Relaxed structures: ZnGeO3

In ZnGeO3, one Zn atom in 8 was replaced by Fe, Co or As. All runs used one cell of 40 atoms, in which the atoms and the lattice relaxed.

Fe substituting for Zn in ZnGeO3 (R-3), 1 in 8, spin-polarized, relaxed in r2SCAN:
{"group": "R3", "cell": {"a": 9.94, "c": 13.883}, "sites": [["Fe", "3a", 0, 0, 0.8614], ["Ge", "3a", 0, 0, 0.3434], ["Ge", "3a", 0, 0, 0.6539], ["Ge", "9b", 0.1666, 0.3334, 0.9902], ["Ge", "9b", 0.1667, 0.3337, 0.6772], ["O", "9b", 0.007, 0.3194, 0.0768], ["O", "9b", 0.0076, 0.8188, 0.077], ["O", "9b", 0.0133, 0.8548, 0.7423], ["O", "9b", 0.0216, 0.1745, 0.5899], ["O", "9b", 0.0219, 0.6743, 0.5908], ["O", "9b", 0.153, 0.4791, 0.5917], ["O", "9b", 0.1593, 0.0143, 0.2573], ["O", "9b", 0.1741, 0.1522, 0.4096], ["Zn", "3a", 0, 0, 0.1321], ["Zn", "9b", 0.001, 0.5008, 0.8677], ["Zn", "9b", 0.0012, 0.5009, 0.1326]]}

Fe substituting for Zn in ZnGeO3 (R-3), 1 in 8, spin-polarized, relaxed in PBEsol:
{"group": "R3", "cell": {"a": 9.969, "c": 13.856}, "sites": [["Fe", "3a", 0, 0, 0.8619], ["Ge", "3a", 0, 0, 0.3436], ["Ge", "3a", 0, 0, 0.6537], ["Ge", "9b", 0, 0.5001, 0.6566], ["Ge", "9b", 0.1667, 0.3338, 0.6774], ["O", "9b", 0.0076, 0.3198, 0.0773], ["O", "9b", 0.008, 0.8189, 0.0778], ["O", "9b", 0.0132, 0.8553, 0.7431], ["O", "9b", 0.0217, 0.1751, 0.5892], ["O", "9b", 0.0221, 0.6749, 0.5901], ["O", "9b", 0.1544, 0.4802, 0.5911], ["O", "9b", 0.1589, 0.0141, 0.2566], ["O", "9b", 0.1745, 0.1526, 0.4102], ["Zn", "3a", 0, 0, 0.1314], ["Zn", "9b", 0.0008, 0.5008, 0.1321], ["Zn", "9b", 0.0011, 0.5008, 0.8682]]}

Fe substituting for Zn in ZnGeO3 (R-3), 1 in 8, spin-polarized, relaxed in r2SCAN+rVV10:
{"group": "R3", "cell": {"a": 9.921, "c": 13.817}, "sites": [["Fe", "3a", 0, 0, 0.8614], ["Ge", "3a", 0, 0, 0.3437], ["Ge", "3a", 0, 0, 0.6536], ["Ge", "9b", 0.1667, 0.3334, 0.9899], ["Ge", "9b", 0.1667, 0.3337, 0.6774], ["O", "9b", 0.0071, 0.3195, 0.0771], ["O", "9b", 0.0077, 0.8188, 0.0772], ["O", "9b", 0.0132, 0.8548, 0.7425], ["O", "9b", 0.0216, 0.1746, 0.5896], ["O", "9b", 0.0219, 0.6744, 0.5904], ["O", "9b", 0.153, 0.479, 0.5914], ["O", "9b", 0.1592, 0.0142, 0.2571], ["O", "9b", 0.1741, 0.1522, 0.4099], ["Zn", "3a", 0, 0, 0.1324], ["Zn", "9b", 0.001, 0.5008, 0.8674], ["Zn", "9b", 0.0011, 0.5008, 0.1329]]}

Co substituting for Zn in ZnGeO3 (R-3), 1 in 8, spin-polarized, relaxed in r2SCAN:
{"group": "R3", "cell": {"a": 9.931, "c": 13.849}, "sites": [["Co", "3a", 0, 0, 0.8627], ["Ge", "3a", 0, 0, 0.3437], ["Ge", "3a", 0, 0, 0.6551], ["Ge", "9b", 0.0003, 0.5001, 0.6564], ["Ge", "9b", 0.1668, 0.3337, 0.6772], ["O", "9b", 0.0073, 0.3193, 0.0765], ["O", "9b", 0.0076, 0.8189, 0.0768], ["O", "9b", 0.0137, 0.855, 0.7429], ["O", "9b", 0.0216, 0.6744, 0.5907], ["O", "9b", 0.0216, 0.1744, 0.5902], ["O", "9b", 0.1536, 0.4793, 0.5911], ["O", "9b", 0.1593, 0.0143, 0.2571], ["O", "9b", 0.1742, 0.1525, 0.4096], ["Zn", "3a", 0, 0, 0.1323], ["Zn", "9b", 0.0003, 0.5002, 0.1329], ["Zn", "9b", 0.0005, 0.5004, 0.8673]]}

Co substituting for Zn in ZnGeO3 (R-3), 1 in 8, spin-polarized, relaxed in PBEsol:
{"group": "R3", "cell": {"a": 9.959, "c": 13.82}, "sites": [["Co", "3a", 0, 0, 0.8624], ["Ge", "3a", 0, 0, 0.3438], ["Ge", "3a", 0, 0, 0.6547], ["Ge", "9b", 0.0004, 0.5003, 0.6561], ["Ge", "9b", 0.1669, 0.3339, 0.6775], ["O", "9b", 0.0077, 0.3197, 0.0771], ["O", "9b", 0.0081, 0.819, 0.0778], ["O", "9b", 0.0134, 0.8555, 0.7438], ["O", "9b", 0.0217, 0.6751, 0.5901], ["O", "9b", 0.0218, 0.175, 0.5895], ["O", "9b", 0.1554, 0.4808, 0.5907], ["O", "9b", 0.159, 0.0142, 0.2563], ["O", "9b", 0.1746, 0.1529, 0.4102], ["Zn", "3a", 0, 0, 0.1314], ["Zn", "9b", 0.0007, 0.5004, 0.8678], ["Zn", "9b", 0.1665, 0.8331, 0.4658]]}

Co substituting for Zn in ZnGeO3 (R-3), 1 in 8, spin-polarized, relaxed in r2SCAN+rVV10:
{"group": "R3", "cell": {"a": 9.912, "c": 13.783}, "sites": [["Co", "3a", 0, 0, 0.8625], ["Ge", "3a", 0, 0, 0.3439], ["Ge", "3a", 0, 0, 0.6548], ["Ge", "9b", 0.0003, 0.5001, 0.6561], ["Ge", "9b", 0.1668, 0.3337, 0.6774], ["O", "9b", 0.0074, 0.3194, 0.0768], ["O", "9b", 0.0077, 0.819, 0.0771], ["O", "9b", 0.0136, 0.855, 0.7432], ["O", "9b", 0.0216, 0.6745, 0.5904], ["O", "9b", 0.0216, 0.1745, 0.5899], ["O", "9b", 0.1537, 0.4793, 0.5908], ["O", "9b", 0.1592, 0.0142, 0.2568], ["O", "9b", 0.1743, 0.1525, 0.4099], ["Zn", "3a", 0, 0, 0.1325], ["Zn", "9b", 0.0002, 0.5002, 0.1331], ["Zn", "9b", 0.0005, 0.5004, 0.8671]]}

As substituting for Zn in ZnGeO3 (R-3), 1 in 8, relaxed in r2SCAN:
{"group": "R3", "cell": {"a": 9.996, "c": 14.242}, "sites": [["As", "3a", 0, 0, 0.8724], ["Ge", "3a", 0, 0, 0.341], ["Ge", "3a", 0, 0, 0.6511], ["Ge", "9b", 0.0014, 0.5068, 0.3433], ["Ge", "9b", 0.1669, 0.3352, 0.9958], ["O", "9b", 0.0003, 0.3152, 0.0726], ["O", "9b", 0.0021, 0.8428, 0.7317], ["O", "9b", 0.0086, 0.8176, 0.0789], ["O", "9b", 0.0239, 0.6686, 0.5915], ["O", "9b", 0.0281, 0.1817, 0.5856], ["O", "9b", 0.1617, 0.0141, 0.2593], ["O", "9b", 0.1654, 0.4938, 0.5979], ["O", "9b", 0.1727, 0.1474, 0.4097], ["Zn", "3a", 0, 0, 0.1317], ["Zn", "9b", 0.0012, 0.5048, 0.8733], ["Zn", "9b", 0.0094, 0.5029, 0.1283]]}

As substituting for Zn in ZnGeO3 (R-3), 1 in 8, relaxed in PBEsol:
{"group": "R3", "cell": {"a": 10.033, "c": 14.125}, "sites": [["As", "3a", 0, 0, 0.8672], ["Ge", "3a", 0, 0, 0.3418], ["Ge", "3a", 0, 0, 0.6504], ["Ge", "9b", 0.0009, 0.5051, 0.344], ["Ge", "9b", 0.1671, 0.335, 0.9944], ["O", "9b", 0.0023, 0.3163, 0.0744], ["O", "9b", 0.0041, 0.8455, 0.7355], ["O", "9b", 0.0088, 0.8186, 0.079], ["O", "9b", 0.0236, 0.6708, 0.5908], ["O", "9b", 0.0264, 0.1804, 0.5863], ["O", "9b", 0.1606, 0.0138, 0.2583], ["O", "9b", 0.1612, 0.4887, 0.5951], ["O", "9b", 0.1736, 0.1483, 0.4108], ["Zn", "3a", 0, 0, 0.1313], ["Zn", "9b", 0.0018, 0.5042, 0.8724], ["Zn", "9b", 0.0095, 0.503, 0.1287]]}

As substituting for Zn in ZnGeO3 (R-3), 1 in 8, relaxed in r2SCAN+rVV10:
{"group": "R3", "cell": {"a": 9.978, "c": 14.141}, "sites": [["As", "3a", 0, 0, 0.8712], ["Ge", "3a", 0, 0, 0.3416], ["Ge", "3a", 0, 0, 0.6506], ["Ge", "9b", 0.0013, 0.5065, 0.3437], ["Ge", "9b", 0.1669, 0.3352, 0.9952], ["O", "9b", 0.0007, 0.3154, 0.0734], ["O", "9b", 0.0022, 0.8429, 0.7324], ["O", "9b", 0.0087, 0.818, 0.0791], ["O", "9b", 0.0241, 0.669, 0.591], ["O", "9b", 0.0277, 0.1815, 0.5856], ["O", "9b", 0.1614, 0.0139, 0.2589], ["O", "9b", 0.1644, 0.4925, 0.5971], ["O", "9b", 0.1731, 0.1477, 0.4102], ["Zn", "3a", 0, 0, 0.1326], ["Zn", "9b", 0.0012, 0.5046, 0.8723], ["Zn", "9b", 0.0091, 0.5028, 0.1292]]}
